Relaxed structures: LiH2N

Shear strain was applied to LiH2N between [001] and [110]. The strain is the decrease of the right angle between them, in hundredths of a radian. Only the atoms relaxed in the strained cells.

LiH2N (I-4), +0.75% shear strain between [001] and [110], relaxed in PBEsol (Quantum ESPRESSO):
16
Lattice="5.1193 0.0191 3.4673 5.1193 0.0192 -3.4673 -5.1062 3.4481 0" pbc="T T T"
Li 5.119 0.019 -3.466
H 3.15 1.179 -3.03
H 1.982 3.028 -2.306
N 6.315 0.061 -1.808
H 1.977 0.432 -1.164
H 1.303 3.144 -0.842
H 3.156 2.321 -0.433
H 3.848 0.862 -0.33
N -1.193 1.658 -0.037
N 3.937 1.826 0.04
H -1.293 2.625 0.324
H 6.406 0.35 0.843
Li 0.086 1.739 1.73
Li 2.566 1.737 1.732
Li 5.046 1.756 1.738
N 1.206 3.432 1.808

LiH2N (I-4), +1.5% shear strain between [001] and [110], relaxed in PBEsol (Quantum ESPRESSO):
16
Lattice="5.1193 0.0383 3.4673 5.1193 0.0384 -3.4673 -5.0932 3.4289 0" pbc="T T T"
Li 0.026 3.467 -3.466
H 3.154 1.193 -3.029
H 1.993 3.026 -2.306
N 6.316 0.083 -1.808
H 1.979 0.428 -1.166
H 1.318 3.15 -0.842
H 3.165 2.335 -0.431
H 3.868 0.881 -0.331
N -1.191 1.658 -0.036
N 3.948 1.844 0.042
H -1.3 2.624 0.322
H 6.403 0.374 0.843
Li 0.093 1.744 1.725
Li 2.573 1.74 1.729
Li 5.053 1.779 1.743
N 1.217 3.434 1.807

LiH2N (I-4), +2.25% shear strain between [001] and [110], relaxed in PBEsol (Quantum ESPRESSO):
16
Lattice="5.1193 0.0575 3.4673 5.1193 0.0576 -3.4673 -5.0802 3.4097 0" pbc="T T T"
Li 0.039 3.467 -3.466
H 3.158 1.208 -3.027
H 2.002 3.022 -2.305
N 6.317 0.106 -1.807
H 1.983 0.425 -1.167
H 1.332 3.156 -0.84
H 3.174 2.348 -0.429
H 3.89 0.9 -0.333
N -1.189 1.657 -0.034
N 3.96 1.863 0.044
H -1.307 2.625 0.317
H 6.402 0.398 0.844
Li 0.099 1.749 1.72
Li 2.579 1.743 1.727
Li 5.059 1.802 1.748
N 1.229 3.437 1.807
